Relaxed structures: Fe3B

Films of Fe3B with (010) faces were cut to different thicknesses. Each has the bulk's composition, and bare surfaces. The in-plane lattice was held at the bulk's, and all atoms relaxed.

The (010) surface of Fe3B (Pnma), 6.5 Å film, spin-polarized, relaxed in PBEsol:
16
Lattice="4.32 0 0 0 5.2449 0 0 0 18.8401" pbc="T T F"
Fe 0.511 1.664 6.593
Fe 1.649 4.286 6.593
Fe 2.721 2.485 7.714
Fe 3.759 5.108 7.714
B 1.818 0.625 7.815
B 0.342 3.248 7.815
Fe 0.626 1.674 9.094
Fe 1.534 4.297 9.094
Fe 2.786 0.948 9.746
Fe 3.694 3.571 9.746
B 3.978 1.997 11.026
B 2.502 4.62 11.026
Fe 0.561 0.137 11.126
Fe 1.599 2.76 11.126
Fe 2.671 0.959 12.247
Fe 3.809 3.581 12.247

The (010) surface of Fe3B (Pnma), 6.5 Å film, spin-polarized, relaxed in r2SCAN:
16
Lattice="4.3241 0 0 0 5.4901 0 0 0 18.8401" pbc="T T F"
Fe 0.507 1.784 6.542
Fe 1.655 4.529 6.542
Fe 2.669 2.644 7.725
Fe 3.817 5.389 7.725
B 1.793 0.645 7.769
B 0.369 3.39 7.769
Fe 0.634 1.779 9.102
Fe 1.528 4.524 9.102
Fe 2.796 0.966 9.738
Fe 3.69 3.711 9.738
Fe 0.507 0.101 11.115
B 3.955 2.1 11.071
Fe 1.655 2.846 11.115
B 2.531 4.846 11.071
Fe 2.669 0.961 12.298
Fe 3.817 3.707 12.298

The (010) surface of Fe3B (Pnma), 9.8 Å film, spin-polarized, relaxed in PBEsol:
24
Lattice="4.32 0 0 0 5.2449 0 0 0 22.101" pbc="T T F"
Fe 0.508 1.658 6.582
Fe 1.652 4.281 6.582
Fe 2.724 2.485 7.708
Fe 3.756 5.108 7.708
B 1.827 0.627 7.807
B 0.333 3.249 7.807
Fe 0.635 1.677 9.07
Fe 1.525 4.299 9.07
Fe 2.8 0.95 9.749
Fe 3.68 3.572 9.749
Fe 0.538 0.125 11.051
B 3.97 2.031 11.051
Fe 1.622 2.748 11.051
B 2.51 4.654 11.051
Fe 2.8 0.95 12.352
Fe 3.68 3.572 12.352
Fe 0.635 1.677 13.031
Fe 1.525 4.299 13.031
B 1.827 0.627 14.294
B 0.333 3.249 14.294
Fe 2.724 2.485 14.393
Fe 3.756 5.108 14.393
Fe 0.508 1.658 15.519
Fe 1.652 4.281 15.519

The (010) surface of Fe3B (Pnma), 9.8 Å film, spin-polarized, relaxed in r2SCAN (doubtful):
24
Lattice="4.3241 0 0 0 5.4901 0 0 0 22.101" pbc="T T F"
Fe 0.483 1.761 6.514
Fe 1.679 4.506 6.514
B 1.814 0.647 7.723
Fe 2.665 2.641 7.706
B 0.348 3.392 7.723
Fe 3.821 5.386 7.706
Fe 0.633 1.772 9.035
Fe 1.53 4.517 9.035
Fe 2.801 0.949 9.739
Fe 3.686 3.694 9.739
Fe 0.482 0.094 11.051
B 3.972 2.109 11.051
Fe 1.68 2.839 11.051
B 2.514 4.854 11.051
Fe 2.801 0.949 12.362
Fe 3.686 3.694 12.362
Fe 0.633 1.772 13.066
Fe 1.53 4.517 13.066
B 1.814 0.647 14.379
Fe 2.665 2.641 14.395
B 0.348 3.392 14.379
Fe 3.821 5.386 14.395
Fe 0.483 1.761 15.587
Fe 1.679 4.506 15.587

The (010) surface of Fe3B (Pnma), 13.0 Å film, spin-polarized, relaxed in PBEsol:
32
Lattice="4.32 0 0 0 5.2449 0 0 0 25.3619" pbc="T T F"
Fe 0.508 1.658 6.581
Fe 1.652 4.281 6.581
Fe 2.723 2.486 7.709
Fe 3.757 5.109 7.709
B 1.827 0.627 7.804
B 0.333 3.249 7.804
Fe 0.638 1.678 9.069
Fe 1.522 4.301 9.069
Fe 2.802 0.947 9.743
Fe 3.678 3.569 9.743
Fe 0.537 0.123 11.048
B 3.976 2.03 11.045
Fe 1.623 2.745 11.048
B 2.504 4.652 11.045
Fe 2.809 0.946 12.332
Fe 3.671 3.568 12.332
Fe 0.649 1.677 13.03
Fe 1.511 4.299 13.03
B 1.816 0.593 14.317
Fe 2.697 2.5 14.313
B 0.344 3.215 14.317
Fe 3.783 5.122 14.313
Fe 0.642 1.675 15.619
Fe 1.518 4.298 15.619
Fe 2.798 0.944 16.293
Fe 3.682 3.566 16.293
B 3.987 1.996 17.558
B 2.493 4.618 17.558
Fe 0.563 0.136 17.653
Fe 1.597 2.759 17.653
Fe 2.668 0.964 18.781
Fe 3.812 3.586 18.781

The (010) surface of Fe3B (Pnma), 13.0 Å film, spin-polarized, relaxed in r2SCAN (doubtful):
32
Lattice="4.3241 0 0 0 5.4901 0 0 0 25.3619" pbc="T T F"
Fe 0.487 1.77 6.469
Fe 1.675 4.515 6.469
B 1.813 0.657 7.677
Fe 2.67 2.648 7.658
B 0.349 3.402 7.677
Fe 3.816 5.393 7.658
Fe 0.636 1.783 8.993
Fe 1.526 4.528 8.993
Fe 2.804 0.961 9.683
Fe 3.682 3.706 9.683
Fe 0.474 0.105 11.012
B 3.978 2.119 11.002
Fe 1.688 2.85 11.012
B 2.509 4.864 11.002
Fe 2.779 0.971 12.298
Fe 3.707 3.716 12.298
Fe 0.617 1.774 13.063
Fe 1.545 4.519 13.063
B 1.815 0.626 14.36
Fe 2.636 2.64 14.35
B 0.347 3.371 14.36
Fe 3.85 5.385 14.35
Fe 0.642 1.784 15.679
Fe 1.52 4.53 15.679
Fe 2.799 0.962 16.368
Fe 3.688 3.707 16.368
Fe 0.508 0.097 17.704
B 3.975 2.088 17.685
Fe 1.654 2.842 17.704
B 2.511 4.833 17.685
Fe 2.649 0.975 18.892
Fe 3.837 3.72 18.892

The (010) surface of Fe3B (Pnma), 16.3 Å film, spin-polarized, relaxed in PBEsol:
40
Lattice="4.32 0 0 0 5.2449 0 0 0 28.6228" pbc="T T F"
Fe 0.509 1.659 6.583
Fe 1.651 4.282 6.583
Fe 2.723 2.487 7.713
Fe 3.757 5.109 7.713
B 1.827 0.626 7.806
B 0.333 3.249 7.806
Fe 0.638 1.678 9.07
Fe 1.522 4.301 9.07
Fe 2.802 0.946 9.743
Fe 3.678 3.569 9.743
Fe 0.537 0.121 11.05
B 3.976 2.029 11.045
Fe 1.623 2.743 11.05
B 2.504 4.652 11.045
Fe 2.813 0.944 12.333
Fe 3.667 3.566 12.333
Fe 0.653 1.679 13.023
Fe 1.507 4.302 13.023
B 1.823 0.594 14.311
Fe 2.696 2.505 14.311
B 0.337 3.217 14.311
Fe 3.784 5.128 14.311
Fe 0.653 1.679 15.6
Fe 1.507 4.302 15.6
Fe 2.813 0.944 16.29
Fe 3.667 3.566 16.29
Fe 0.537 0.121 17.573
B 3.976 2.029 17.578
Fe 1.623 2.743 17.573
B 2.504 4.652 17.578
Fe 2.802 0.946 18.879
Fe 3.678 3.569 18.879
Fe 0.638 1.678 19.553
Fe 1.522 4.301 19.553
B 1.827 0.626 20.817
B 0.333 3.249 20.817
Fe 2.723 2.487 20.91
Fe 3.757 5.109 20.91
Fe 0.509 1.659 22.04
Fe 1.651 4.282 22.04

The (010) surface of Fe3B (Pnma), 16.3 Å film, spin-polarized, relaxed in r2SCAN (doubtful):
40
Lattice="4.3241 0 0 0 5.4901 0 0 0 28.6228" pbc="T T F"
Fe 0.483 1.764 6.429
Fe 1.679 4.509 6.429
B 1.813 0.652 7.635
Fe 2.669 2.644 7.617
B 0.349 3.397 7.635
Fe 3.817 5.389 7.617
Fe 0.636 1.778 8.951
Fe 1.526 4.523 8.951
Fe 2.805 0.953 9.644
Fe 3.681 3.698 9.644
Fe 0.475 0.1 10.965
B 3.976 2.113 10.961
Fe 1.687 2.845 10.965
B 2.51 4.858 10.961
Fe 2.786 0.962 12.262
Fe 3.7 3.707 12.262
Fe 0.625 1.769 13.009
Fe 1.537 4.514 13.009
B 1.823 0.62 14.311
Fe 2.627 2.634 14.311
B 0.339 3.365 14.311
Fe 3.859 5.379 14.311
Fe 0.625 1.769 15.614
Fe 1.537 4.514 15.614
Fe 2.786 0.962 16.361
Fe 3.7 3.707 16.361
Fe 0.475 0.1 17.658
B 3.976 2.113 17.662
Fe 1.687 2.845 17.658
B 2.51 4.858 17.662
Fe 2.805 0.953 18.979
Fe 3.681 3.698 18.979
Fe 0.636 1.778 19.672
Fe 1.526 4.523 19.672
B 1.813 0.652 20.988
Fe 2.669 2.644 21.005
B 0.349 3.397 20.988
Fe 3.817 5.389 21.005
Fe 0.483 1.764 22.194
Fe 1.679 4.509 22.194
